Relaxed structures from a DFT study of Sb on Cd's site in CdSe (P63mc)

They can include metastable forms and reference structures, such as a clean host or a free molecule. Learned potentials proposed many of the starting structures, and made any amorphous part.

A periodic cell (Cd23SbSe24, charge +3), relaxed in r2SCAN+rVV10:
48
Lattice="8.6326 0 -7.0431 -4.3163 7.476 -7.0431 4.3163 7.476 7.0431" pbc="T T T"
Cd 2.082 8.66 -10.566
Se 2.15 8.713 -7.951
Se 4.29 4.983 -7.925
Se 6.456 8.719 -7.95
Sb 8.63 2.486 -7.044
Cd 4.216 2.569 -6.96
Cd 2.145 6.23 -7.015
Cd 6.345 6.276 -7.004
Cd 8.61 9.947 -7.013
Cd 0.086 10.034 -7.016
Cd 4.297 9.956 -7.019
Cd 6.485 13.567 -7.008
Se 8.654 2.506 -4.505
Se 6.454 6.248 -4.401
Se 2.158 6.26 -4.376
Se 0.027 9.988 -4.411
Se 4.323 9.979 -4.398
Se 8.62 9.961 -4.374
Se 6.488 13.7 -4.407
Se 4.321 2.525 -4.344
Se -2.17 6.209 -4.348
Cd 0.029 4.966 -3.643
Cd 4.303 5.028 -3.512
Cd 8.615 5.118 -3.52
Cd -2.019 8.672 -3.52
Cd 2.183 8.745 -3.511
Cd 6.459 8.736 -3.51
Cd 8.613 12.435 -3.512
Cd 0.05 12.46 -3.517
Cd 4.336 12.451 -3.516
Se 4.32 4.993 -0.881
Se 8.627 4.971 -0.906
Se 2.116 8.695 -0.87
Se 6.505 8.707 -0.87
Se -0.003 12.428 -0.886
Se 4.306 12.486 -0.874
Se 2.057 1.268 -0.838
Se -0.004 4.88 -0.83
Se 10.873 8.776 -0.828
Cd 4.306 9.956 -0.074
Cd 6.48 6.225 0.018
Cd 2.266 6.268 0.083
Cd 2.128 13.562 0.08
Se 4.327 9.969 2.602
Se 2.191 6.227 2.7
Se 6.506 6.225 2.66
Cd 6.465 8.716 3.393
Cd 2.171 8.753 3.393

A periodic cell (Cd23SbSe24, charge +1), relaxed in r2SCAN+rVV10:
48
Lattice="8.6326 0 -7.0431 -4.3163 7.476 -7.0431 4.3163 7.476 7.0431" pbc="T T T"
Cd 4.333 4.991 -10.549
Cd 2.139 8.711 -10.525
Se 4.335 4.992 -7.912
Se 2.162 8.726 -7.9
Se 6.491 8.745 -7.892
Sb 8.609 2.49 -7.036
Cd 2.179 6.238 -7.029
Cd 6.453 6.268 -7.012
Cd 0.059 10.011 -6.991
Cd 4.319 9.97 -7.031
Cd 6.463 13.645 -7.009
Se 4.345 2.511 -4.4
Se -2.153 6.243 -4.398
Se 6.489 6.241 -4.385
Se 2.192 6.257 -4.39
Se 0.033 9.981 -4.369
Se 4.34 9.987 -4.394
Se 8.634 9.986 -4.392
Se 6.498 13.719 -4.384
Se 8.672 2.499 -4.256
Cd 0.026 5.011 -3.604
Cd 4.332 4.997 -3.514
Cd 8.648 5.055 -3.481
Cd -2.07 8.701 -3.47
Cd 2.202 8.744 -3.505
Cd 6.483 8.737 -3.518
Cd 0.027 12.472 -3.499
Cd 4.344 12.47 -3.507
Se 2.242 1.23 -0.902
Se 4.333 4.988 -0.877
Se 8.615 4.982 -0.856
Se 0.026 5.087 -0.928
Se 2.167 8.736 -0.868
Se 6.459 8.71 -0.876
Se 10.678 8.651 -0.941
Se 0.005 12.471 -0.864
Se 4.349 12.465 -0.867
Cd 6.474 6.237 0.031
Cd 2.225 6.267 0.016
Cd 0.018 9.982 0.013
Cd 4.323 9.975 -0.002
Cd 8.569 9.993 0.009
Cd 2.177 13.658 0.01
Se 2.185 6.218 2.645
Se 4.329 9.978 2.649
Se 6.494 6.231 2.667
Cd 2.156 8.722 3.436
Cd 6.499 8.733 3.457

A periodic cell (Cd23SbSe24, charge +2, atomic moments summing to 0.7 μB), relaxed in r2SCAN+rVV10:
48
Lattice="8.6326 0 -7.0431 -4.3163 7.476 -7.0431 4.3163 7.476 7.0431" pbc="T T T"
Cd 2.101 8.678 -10.556
Se 4.296 4.984 -7.923
Se 2.152 8.715 -7.932
Se 6.468 8.727 -7.933
Cd 4.229 2.542 -6.99
Sb 8.624 2.487 -7.044
Cd 2.149 6.231 -7.021
Cd 6.385 6.265 -7.017
Cd 0.062 10.014 -7.017
Cd 4.304 9.96 -7.03
Cd 8.624 9.95 -7.018
Cd 6.473 13.604 -7.017
Se 4.319 2.513 -4.368
Se 8.65 2.497 -4.364
Se -2.166 6.217 -4.37
Se 6.461 6.243 -4.399
Se 2.163 6.251 -4.385
Se 0.027 9.982 -4.399
Se 4.322 9.975 -4.4
Se 8.623 9.965 -4.383
Se 6.481 13.698 -4.401
Cd 0.02 4.978 -3.612
Cd 4.309 5.012 -3.514
Cd 8.623 5.083 -3.514
Cd -2.052 8.687 -3.512
Cd 2.181 8.738 -3.514
Cd 6.464 8.734 -3.518
Cd 8.621 12.446 -3.514
Cd 0.033 12.461 -3.508
Cd 4.327 12.453 -3.519
Se 2.169 1.217 -0.878
Se 0.002 5.007 -0.882
Se 4.321 4.989 -0.881
Se 8.617 4.974 -0.89
Se 2.138 8.711 -0.875
Se 6.478 8.707 -0.877
Se 10.757 8.707 -0.881
Se -0.003 12.436 -0.877
Se 4.322 12.468 -0.878
Cd 6.472 6.228 0.016
Cd 4.309 9.962 -0.044
Cd 2.236 6.263 0.053
Cd 2.147 13.595 0.052
Se 4.323 9.968 2.62
Se 2.183 6.225 2.675
Se 6.491 6.223 2.655
Cd 2.164 8.74 3.43
Cd 6.47 8.716 3.432

A periodic cell (Cd47SbSe48, charge +3), relaxed in r2SCAN+rVV10:
96
Lattice="0 0 14.0861 12.9489 7.476 0 0 14.9521 0" pbc="T T T"
Sb 0.002 2.489 0.002
Cd 6.491 6.238 0.033
Cd 0 9.943 0.033
Cd 4.32 9.968 0.008
Cd 6.454 13.715 0.033
Cd 8.635 17.443 0.002
Cd 4.431 2.581 0.056
Cd 2.297 6.281 0.078
Cd 8.52 10.06 0.08
Cd 2.13 13.554 0.078
Cd 10.651 13.756 0.06
Cd 10.811 21.031 0.061
Se 0.01 2.495 2.552
Se 4.325 9.971 2.64
Se 8.641 17.45 2.634
Se 4.349 2.524 2.662
Se 2.195 6.237 2.679
Se 6.492 6.241 2.659
Se 0.007 9.958 2.659
Se 8.624 9.998 2.68
Se 2.15 13.68 2.678
Se 6.468 13.716 2.659
Se 10.759 13.715 2.664
Se 10.811 21.154 2.665
Cd 10.678 8.648 3.541
Cd 12.945 12.618 3.542
Cd 2.309 16.129 3.543
Cd 4.361 5.008 3.581
Cd 6.453 8.718 3.557
Cd 2.174 8.756 3.557
Cd 0.002 12.42 3.583
Cd 4.342 12.44 3.557
Cd 8.599 12.487 3.583
Cd 6.513 16.196 3.552
Cd 10.787 16.23 3.553
Cd 8.621 19.921 3.553
Se 2.163 1.251 6.154
Se 0.005 4.983 6.154
Se 4.326 4.987 6.204
Se 8.641 4.988 6.183
Se 2.167 8.727 6.186
Se 6.48 8.727 6.186
Se 10.803 8.728 6.154
Se 0.003 12.461 6.206
Se 4.322 12.461 6.186
Se 8.638 12.467 6.207
Se 6.481 16.202 6.181
Se 10.796 16.198 6.183
Cd 0.009 2.496 6.998
Cd 2.172 6.242 7.035
Cd 6.49 6.238 7.048
Cd 0.005 9.962 7.049
Cd 8.63 9.972 7.037
Cd 2.169 13.699 7.037
Cd 6.473 13.714 7.049
Cd 10.793 13.717 7.048
Cd 4.335 17.448 7.043
Cd 8.64 17.448 7.046
Cd 10.792 21.178 7.045
Cd 4.324 9.971 7.058
Se 0.01 2.494 9.664
Se 2.177 6.244 9.698
Se 6.491 6.24 9.689
Se 10.794 6.231 9.707
Se 0.007 9.959 9.69
Se 4.324 9.97 9.703
Se 8.626 9.974 9.7
Se 2.167 13.695 9.701
Se 6.47 13.713 9.69
Se 10.796 13.71 9.71
Se 4.331 17.449 9.705
Se 8.641 17.446 9.691
Cd 0.019 4.993 10.417
Cd 10.789 8.731 10.416
Cd 2.171 16.19 10.414
Cd 4.343 4.998 10.521
Cd 0.002 12.44 10.518
Cd 8.619 12.474 10.521
Cd 6.497 16.195 10.542
Cd 10.794 16.214 10.544
Cd 8.627 19.928 10.542
Cd 2.166 8.742 10.554
Cd 6.465 8.718 10.555
Cd 4.335 12.452 10.553
Se 2.078 1.289 13.25
Se 4.336 4.997 13.175
Se 8.634 5.001 13.196
Se 2.147 8.704 13.206
Se 6.497 8.717 13.206
Se 0 12.43 13.173
Se 4.306 12.479 13.204
Se 8.607 12.469 13.175
Se 6.457 16.192 13.196
Se 10.805 16.181 13.197
Se 0.007 4.889 13.251
Se 10.869 8.767 13.252

A periodic cell (Cd47SbSe48, charge +1), relaxed in r2SCAN+rVV10:
96
Lattice="0 0 14.0861 12.9489 7.476 0 0 14.9521 0" pbc="T T T"
Cd 6.472 6.23 0.009
Cd 2.217 6.279 0.023
Cd 4.306 9.97 0.006
Cd 8.547 9.986 0.016
Cd 2.164 13.634 0.02
Cd 6.471 13.702 0.012
Cd 10.736 13.748 0.026
Cd 8.625 17.434 0.009
Cd 12.941 17.442 0.01
Cd 4.381 17.473 0.035
Cd 10.762 21.1 0.027
Se 6.479 6.233 2.647
Se 0.001 9.966 2.647
Se 4.319 9.969 2.644
Se 8.632 9.972 2.649
Se 6.472 13.707 2.65
Se 8.636 17.444 2.648
Se 4.33 2.5 2.664
Se 2.168 6.233 2.655
Se 2.158 13.7 2.654
Se 10.784 13.709 2.658
Se 10.793 21.176 2.658
Se 0.014 2.493 2.767
Cd 4.33 4.996 3.539
Cd 2.162 8.734 3.526
Cd 6.469 8.722 3.525
Cd 0.002 12.448 3.535
Cd 4.323 12.453 3.53
Cd 8.621 12.463 3.533
Cd 6.492 16.193 3.536
Cd 10.791 16.209 3.532
Cd 8.626 19.929 3.53
Cd 0.002 5.053 3.567
Cd 10.742 8.693 3.562
Cd 2.228 16.162 3.571
Se 0.001 4.991 6.198
Se 4.319 4.986 6.174
Se 2.157 8.727 6.164
Se 6.47 8.72 6.163
Se 10.786 8.719 6.193
Se 0.004 12.458 6.171
Se 4.319 12.461 6.169
Se 8.63 12.463 6.169
Se 2.167 16.194 6.202
Se 6.479 16.196 6.172
Se 10.791 16.203 6.17
Se 8.628 19.932 6.167
Cd 0.001 2.491 7.04
Cd 2.171 6.244 7.038
Cd 6.478 6.233 7.04
Cd 0 9.967 7.042
Cd 4.316 9.969 7.034
Cd 8.616 9.974 7.033
Cd 2.162 13.69 7.048
Cd 6.473 13.706 7.045
Cd 10.778 13.717 7.039
Cd 4.334 17.45 7.044
Cd 8.633 17.443 7.045
Cd 10.788 21.164 7.031
Se 4.33 2.501 9.69
Se 2.176 6.241 9.684
Se 6.48 6.233 9.682
Se 4.312 9.97 9.677
Se 8.611 9.98 9.678
Se 12.941 9.967 9.7
Se 2.155 13.69 9.692
Se 6.47 13.709 9.687
Se 10.773 13.715 9.684
Se 8.63 17.442 9.687
Se 12.946 17.439 9.684
Se 10.789 21.158 9.677
Cd 0.002 5.01 10.477
Cd 6.462 8.72 10.55
Cd 10.759 8.704 10.474
Cd 2.173 16.191 10.483
Cd 4.328 4.992 10.554
Cd 2.159 8.733 10.555
Cd 4.322 12.454 10.554
Cd 8.622 12.466 10.557
Cd 6.481 16.195 10.563
Cd 10.787 16.206 10.557
Cd 8.626 19.929 10.556
Cd 12.945 19.923 10.558
Se 4.315 4.983 13.202
Se 0.005 5.09 13.166
Se 10.668 8.648 13.156
Se 2.15 8.741 13.2
Se 6.442 8.709 13.196
Se 4.328 12.454 13.2
Se 8.629 12.458 13.205
Se 2.239 16.156 13.176
Se 6.478 16.185 13.207
Se 10.786 16.212 13.203
Se 8.605 19.916 13.201
Se 12.94 19.934 13.205
Sb 12.924 9.961 14.078

A periodic cell (Cd47SbSe48, charge +2, atomic moments summing to 0.7 μB), relaxed in r2SCAN+rVV10:
96
Lattice="0 0 14.0861 12.9489 7.476 0 0 14.9521 0" pbc="T T T"
Cd 4.403 2.547 0.04
Cd 6.481 6.232 0.022
Cd 2.252 6.276 0.048
Cd 4.318 9.967 0.006
Cd 6.466 13.709 0.022
Cd 10.696 13.749 0.043
Cd 8.633 17.443 0.003
Cd 12.945 17.433 0.022
Cd 10.795 21.076 0.043
Cd 8.543 10.025 0.05
Cd 2.148 13.594 0.051
Se 4.323 9.971 2.643
Se 8.64 17.449 2.64
Se 0.009 2.495 2.664
Se 4.335 2.513 2.66
Se 2.182 6.234 2.666
Se 6.488 6.238 2.655
Se 0.005 9.964 2.655
Se 8.632 9.987 2.666
Se 2.152 13.694 2.667
Se 6.472 13.713 2.655
Se 10.774 13.709 2.661
Se 10.806 21.169 2.661
Cd 2.168 8.744 3.546
Cd 6.464 8.721 3.546
Cd 4.332 12.449 3.546
Cd 6.5 16.197 3.544
Cd 10.79 16.218 3.545
Cd 8.627 19.928 3.544
Cd 4.346 5.002 3.563
Cd 0.001 5.093 3.551
Cd 10.712 8.673 3.551
Cd 0.003 12.436 3.564
Cd 8.612 12.477 3.564
Cd 2.261 16.152 3.552
Se 2.161 1.25 6.174
Se 0.004 4.983 6.173
Se 4.322 4.986 6.193
Se 8.639 4.988 6.179
Se 2.162 8.726 6.18
Se 6.479 8.725 6.181
Se 10.8 8.726 6.173
Se 0.003 12.463 6.194
Se 4.32 12.462 6.181
Se 8.637 12.464 6.194
Se 6.478 16.201 6.179
Se 10.795 16.198 6.179
Cd 0.006 2.495 7.02
Cd 2.169 6.24 7.037
Cd 6.485 6.235 7.045
Cd 0.003 9.966 7.046
Cd 4.321 9.97 7.049
Cd 8.629 9.972 7.039
Cd 2.166 13.7 7.04
Cd 6.475 13.712 7.047
Cd 10.79 13.715 7.045
Cd 4.331 17.448 7.045
Cd 8.638 17.447 7.044
Cd 10.792 21.178 7.044
Se 0.006 2.494 9.684
Se 4.327 2.497 9.697
Se 2.173 6.24 9.691
Se 6.486 6.236 9.686
Se 0.004 9.964 9.687
Se 4.321 9.97 9.693
Se 8.627 9.974 9.692
Se 2.163 13.697 9.694
Se 6.473 13.711 9.688
Se 10.791 13.71 9.698
Se 8.638 17.446 9.687
Se 10.795 21.18 9.696
Cd 0.011 5 10.458
Cd 4.335 4.994 10.533
Cd 10.782 8.723 10.458
Cd 0.002 12.447 10.533
Cd 8.623 12.469 10.533
Cd 2.173 16.189 10.458
Cd 6.489 16.196 10.547
Cd 10.792 16.209 10.546
Cd 8.629 19.931 10.545
Cd 2.162 8.736 10.552
Cd 6.468 8.719 10.551
Cd 4.329 12.455 10.551
Se 0.002 5.001 13.207
Se 4.324 4.988 13.185
Se 8.627 4.99 13.196
Se 2.149 8.722 13.201
Se 6.48 8.714 13.2
Se 10.768 8.71 13.205
Se 4.317 12.467 13.2
Se 8.621 12.463 13.184
Se 2.175 16.183 13.208
Se 6.471 16.189 13.197
Se 10.797 16.193 13.196
Se 12.946 19.924 13.184
Sb 0 2.488 14.082

A periodic cell (Cd23SbSe24, charge +3), relaxed in HSE06:
48
Lattice="8.6326 0 -7.0431 -4.3163 7.476 -7.0431 4.3163 7.476 7.0431" pbc="T T T"
Cd 2.067 8.65 -10.563
Se 6.457 8.717 -7.95
Se 4.281 4.983 -7.923
Se 2.146 8.713 -7.949
Cd 4.2 2.576 -6.955
Cd 2.137 6.23 -7.015
Cd 6.331 6.28 -7.002
Cd 8.612 9.942 -7.014
Cd 0.096 10.042 -7.011
Cd 4.297 9.955 -7.019
Cd 6.483 13.55 -7.007
Se 8.651 2.505 -4.518
Se 2.16 6.261 -4.377
Se 6.453 6.252 -4.401
Se 0.033 9.991 -4.408
Se 4.325 9.979 -4.395
Se 8.623 9.961 -4.375
Se 6.489 13.693 -4.407
Se 4.317 2.528 -4.344
Se -2.166 6.208 -4.346
Cd 0.032 4.964 -3.661
Cd 4.303 5.031 -3.509
Cd 8.617 5.133 -3.519
Cd -2.006 8.669 -3.518
Cd 2.186 8.745 -3.509
Cd 6.462 8.739 -3.507
Cd 8.616 12.434 -3.51
Cd 0.054 12.461 -3.514
Cd 4.336 12.451 -3.511
Se 4.324 4.996 -0.879
Se 8.623 4.97 -0.908
Se 2.118 8.693 -0.869
Se 6.5 8.707 -0.867
Se -0.003 12.422 -0.884
Se 4.304 12.481 -0.87
Se 2.048 1.272 -0.834
Se -0.002 4.872 -0.829
Se 10.88 8.781 -0.826
Cd 4.303 9.954 -0.077
Sb -0.002 2.487 -0.006
Cd 6.481 6.227 0.021
Cd 2.281 6.274 0.089
Cd 2.127 13.545 0.087
Se 4.328 9.97 2.595
Se 2.195 6.232 2.701
Se 6.506 6.228 2.661
Cd 6.461 8.718 3.378
Cd 2.176 8.758 3.378

A periodic cell (Cd23SbSe24, charge +2, net moment 1 μB), relaxed in HSE06:
48
Lattice="8.6326 0 -7.0431 -4.3163 7.476 -7.0431 4.3163 7.476 7.0431" pbc="T T T"
Cd 2.099 8.676 -10.556
Se 4.299 4.981 -7.92
Se 2.15 8.714 -7.935
Se 6.464 8.722 -7.934
Cd 4.227 2.541 -6.993
Sb 8.624 2.483 -7.048
Cd 2.148 6.23 -7.024
Cd 6.383 6.266 -7.017
Cd 0.065 10.014 -7.016
Cd 4.303 9.959 -7.032
Cd 8.621 9.95 -7.022
Cd 6.471 13.601 -7.016
Se 4.323 2.515 -4.371
Se 8.648 2.498 -4.404
Se -2.165 6.222 -4.37
Se 6.465 6.241 -4.401
Se 2.166 6.251 -4.385
Se 0.023 9.984 -4.4
Se 4.325 9.977 -4.4
Se 8.627 9.968 -4.383
Se 6.486 13.703 -4.402
Cd 0.023 4.98 -3.616
Cd 4.312 5.012 -3.514
Cd 8.624 5.084 -3.512
Cd -2.053 8.688 -3.511
Cd 2.182 8.739 -3.514
Cd 6.467 8.733 -3.517
Cd 8.623 12.447 -3.512
Cd 0.034 12.462 -3.509
Cd 4.331 12.455 -3.517
Se 2.141 1.236 -0.867
Se -0.002 4.974 -0.87
Se 4.315 4.985 -0.878
Se 8.617 4.974 -0.891
Se 2.134 8.708 -0.871
Se 6.478 8.705 -0.873
Se 10.785 8.72 -0.868
Se -0.006 12.439 -0.875
Se 4.315 12.468 -0.873
Cd 6.471 6.224 0.016
Cd 4.307 9.959 -0.041
Cd 2.237 6.263 0.052
Cd 2.144 13.595 0.051
Se 4.325 9.971 2.629
Se 2.182 6.226 2.675
Se 6.493 6.227 2.657
Cd 2.166 8.74 3.428
Cd 6.473 8.718 3.429

A periodic cell (Cd23SbSe24, charge +1), relaxed in HSE06:
48
Lattice="8.6326 0 -7.0431 -4.3163 7.476 -7.0431 4.3163 7.476 7.0431" pbc="T T T"
Cd 4.336 4.994 -10.551
Cd 2.138 8.711 -10.528
Se 4.335 4.989 -7.913
Se 2.16 8.721 -7.902
Se 6.488 8.738 -7.894
Sb 8.611 2.492 -7.038
Cd 2.18 6.234 -7.029
Cd 6.45 6.264 -7.015
Cd 0.059 10.008 -6.993
Cd 4.318 9.966 -7.033
Cd 6.463 13.643 -7.009
Se 4.347 2.513 -4.4
Se -2.15 6.247 -4.397
Se 6.495 6.241 -4.388
Se 2.195 6.255 -4.389
Se 0.032 9.985 -4.37
Se 4.341 9.989 -4.393
Se 8.636 9.989 -4.39
Se 6.5 13.723 -4.383
Se 8.669 2.499 -4.281
Cd 0.028 5.012 -3.603
Cd 4.338 4.999 -3.516
Cd 8.649 5.053 -3.48
Cd -2.071 8.703 -3.474
Cd 2.201 8.743 -3.508
Cd 6.486 8.736 -3.517
Cd 0.029 12.474 -3.501
Cd 4.347 12.471 -3.509
Se 2.219 1.239 -0.892
Se 4.328 4.985 -0.876
Se 8.616 4.979 -0.854
Se 0.02 5.062 -0.919
Se 2.162 8.738 -0.866
Se 6.457 8.713 -0.873
Se 10.699 8.662 -0.928
Se 0.004 12.473 -0.864
Se 4.343 12.468 -0.865
Cd 6.473 6.236 0.027
Cd 2.222 6.266 0.014
Cd 0.013 9.981 0.015
Cd 4.32 9.977 0
Cd 8.571 9.99 0.008
Cd 2.175 13.659 0.012
Se 2.184 6.219 2.645
Se 6.497 6.236 2.667
Se 4.332 9.98 2.657
Cd 2.158 8.724 3.439
Cd 6.504 8.734 3.459

A periodic cell (Cd23SbSe24, charge +3), relaxed in DD-RSH-CAM:
48
Lattice="8.6326 0 -7.0431 -4.3163 7.476 -7.0431 4.3163 7.476 7.0431" pbc="T T T"
Cd 2.071 8.653 -10.566
Se 2.146 8.714 -7.952
Se 6.457 8.716 -7.953
Se 4.283 4.982 -7.923
Cd 4.206 2.574 -6.955
Cd 2.139 6.232 -7.015
Cd 6.336 6.277 -7.004
Cd 8.61 9.943 -7.014
Cd 0.092 10.04 -7.014
Cd 4.298 9.956 -7.02
Cd 6.483 13.556 -7.009
Se 8.65 2.504 -4.539
Se 6.455 6.249 -4.403
Se 2.158 6.26 -4.375
Se 0.031 9.99 -4.41
Se 4.325 9.979 -4.394
Se 8.624 9.96 -4.374
Se 6.49 13.695 -4.409
Se 4.318 2.527 -4.343
Se -2.166 6.21 -4.344
Cd 0.031 4.964 -3.655
Cd 4.304 5.031 -3.509
Cd 8.617 5.127 -3.522
Cd -2.011 8.672 -3.521
Cd 2.184 8.745 -3.508
Cd 6.462 8.737 -3.507
Cd 8.615 12.434 -3.51
Cd 0.054 12.461 -3.514
Cd 4.337 12.452 -3.511
Se 4.322 4.995 -0.879
Se 8.624 4.97 -0.91
Se 2.116 8.69 -0.867
Se 6.503 8.706 -0.865
Se -0.003 12.425 -0.884
Se 4.302 12.484 -0.869
Se 2.032 1.282 -0.828
Se -0.002 4.853 -0.823
Se 10.896 8.79 -0.82
Cd 4.303 9.955 -0.077
Sb -0.001 2.487 -0.006
Cd 6.481 6.224 0.021
Cd 2.276 6.27 0.088
Cd 2.125 13.552 0.087
Se 4.328 9.97 2.598
Se 2.194 6.231 2.702
Se 6.506 6.229 2.663
Cd 6.461 8.719 3.383
Cd 2.177 8.757 3.383

A periodic cell (Cd23SbSe24, charge +2, net moment 1 μB), relaxed in DD-RSH-CAM:
48
Lattice="8.6326 0 -7.0431 -4.3163 7.476 -7.0431 4.3163 7.476 7.0431" pbc="T T T"
Cd 2.097 8.673 -10.555
Se 4.297 4.981 -7.921
Se 2.151 8.713 -7.935
Se 6.463 8.724 -7.934
Cd 4.222 2.541 -6.992
Sb 8.622 2.485 -7.049
Cd 2.147 6.23 -7.024
Cd 6.379 6.268 -7.017
Cd 0.07 10.015 -7.015
Cd 4.303 9.958 -7.03
Cd 8.619 9.951 -7.022
Cd 6.468 13.595 -7.016
Se 4.324 2.517 -4.369
Se 8.649 2.498 -4.401
Se -2.165 6.223 -4.368
Se 6.466 6.243 -4.401
Se 2.167 6.254 -4.385
Se 0.025 9.984 -4.399
Se 4.326 9.977 -4.399
Se 8.626 9.967 -4.382
Se 6.486 13.701 -4.401
Cd 0.024 4.983 -3.621
Cd 4.313 5.015 -3.514
Cd 8.624 5.086 -3.511
Cd -2.051 8.689 -3.509
Cd 2.183 8.74 -3.513
Cd 6.467 8.733 -3.516
Cd 8.624 12.446 -3.513
Cd 0.036 12.462 -3.51
Cd 4.332 12.453 -3.515
Se 2.145 1.234 -0.868
Se -0.002 4.979 -0.873
Se 4.316 4.986 -0.879
Se 8.615 4.971 -0.891
Se 2.132 8.708 -0.871
Se 6.477 8.703 -0.873
Se 10.779 8.716 -0.872
Se -0.006 12.438 -0.876
Se 4.316 12.468 -0.872
Cd 6.471 6.223 0.018
Cd 4.306 9.958 -0.042
Cd 2.24 6.265 0.053
Cd 2.144 13.592 0.052
Se 4.325 9.972 2.626
Se 2.184 6.225 2.677
Se 6.496 6.226 2.659
Cd 2.165 8.74 3.422
Cd 6.475 8.718 3.424

A periodic cell (Cd23SbSe24, charge +1), relaxed in DD-RSH-CAM:
48
Lattice="8.6326 0 -7.0431 -4.3163 7.476 -7.0431 4.3163 7.476 7.0431" pbc="T T T"
Cd 4.335 4.994 -10.552
Cd 2.14 8.712 -10.53
Se 4.337 4.988 -7.913
Se 2.159 8.721 -7.903
Se 6.488 8.738 -7.894
Sb 8.611 2.492 -7.039
Cd 2.181 6.234 -7.029
Cd 6.452 6.263 -7.016
Cd 0.057 10.007 -6.994
Cd 4.318 9.965 -7.034
Cd 6.463 13.646 -7.009
Se 4.348 2.513 -4.401
Se -2.151 6.248 -4.397
Se 6.496 6.239 -4.389
Se 2.194 6.255 -4.389
Se 0.03 9.984 -4.371
Se 4.341 9.989 -4.393
Se 8.636 9.989 -4.389
Se 6.501 13.725 -4.383
Se 8.67 2.5 -4.294
Cd 0.027 5.012 -3.601
Cd 4.338 4.999 -3.516
Cd 8.649 5.05 -3.481
Cd -2.073 8.704 -3.475
Cd 2.201 8.743 -3.508
Cd 6.486 8.735 -3.518
Cd 0.028 12.474 -3.501
Cd 4.347 12.471 -3.509
Se 2.208 1.245 -0.888
Se 0.02 5.05 -0.915
Se 4.327 4.984 -0.876
Se 8.616 4.979 -0.854
Se 2.161 8.738 -0.865
Se 6.457 8.713 -0.872
Se 10.709 8.667 -0.924
Se 0.004 12.475 -0.863
Se 4.343 12.469 -0.864
Cd 6.472 6.235 0.027
Cd 2.22 6.264 0.013
Cd 0.012 9.983 0.014
Cd 4.32 9.977 0.001
Cd 8.573 9.99 0.007
Cd 2.175 13.662 0.011
Se 2.183 6.218 2.644
Se 6.497 6.236 2.668
Se 4.333 9.98 2.66
Cd 2.158 8.723 3.441
Cd 6.504 8.735 3.461
